Crystal record: Pb2HfRuO6 (C2/m)

Pb2HfRuO6 was modelled from Sr2HfRuO6 (C2/m; itself made from SrRuO3 by substitution) by replacing Sr by Pb.

Method
Structure relaxed by PBEsol in the program VASP. Relaxed separately: the machine-learned potential MACE-MPA-0.

Computing times, on virtual CPUs of a shared server
Method | k-points | One run
PBEsol (VASP) | 7×7×7 | 2.3 min on 8 CPUs
TPSS (VASP) | 7×7×7 | 4.8 min on 8 CPUs
MACE-MPA-0 | n/a | under 1 s on 1 CPU
One run is the wall time to compute the 10-atom cell from scratch, at fixed geometry with those k-points, plus any analysis of its bands, orbitals and charges, which differs between methods.

The density of states is a broadened average over interpolated bands, and can be 20% or more from the value at the Fermi level itself. PBEsol often misses the gap of magnetic compounds like this one. Bulk Pb2HfRuO6 was computed with parallel spins. At its relaxed geometry under PBEsol, one antiparallel start ends about 55 meV per magnetic atom higher, and no other order was tried.

Structure
{"space_group": "C2/m (No. 12)", "abc_angstrom": [9.789, 5.657, 5.7], "angles": [90, 125.45, 90], "sites": [["O", "8j", 0.0292, 0.2451, 0.2845], ["O", "4i", 0.7554, 0, 0.2035], ["Pb", "4i", 0.2509, 0, 0.2586], ["Ru", "2c", 0, 0, 0.5], ["Hf", "2b", 0, 0.5, 0]]}

Properties
Property | PBEsol | MACE-MPA-0
Formation energy (eV/atom) | −1.858 | −1.919
Spin moment per atom (μB) | 0.20 | n/a
Volume per atom (Å³) | 12.86 | 13.48
Bulk modulus (GPa) | n/a | 159
Density of states at E_F (states/eV per atom) | 0.30 | n/a

It has no band gap in PBEsol, and the states at the Fermi level are mainly Ru d.

Stability
At 0 K, MACE-MPA-0 finds no imaginary vibration in a supercell of 80 atoms.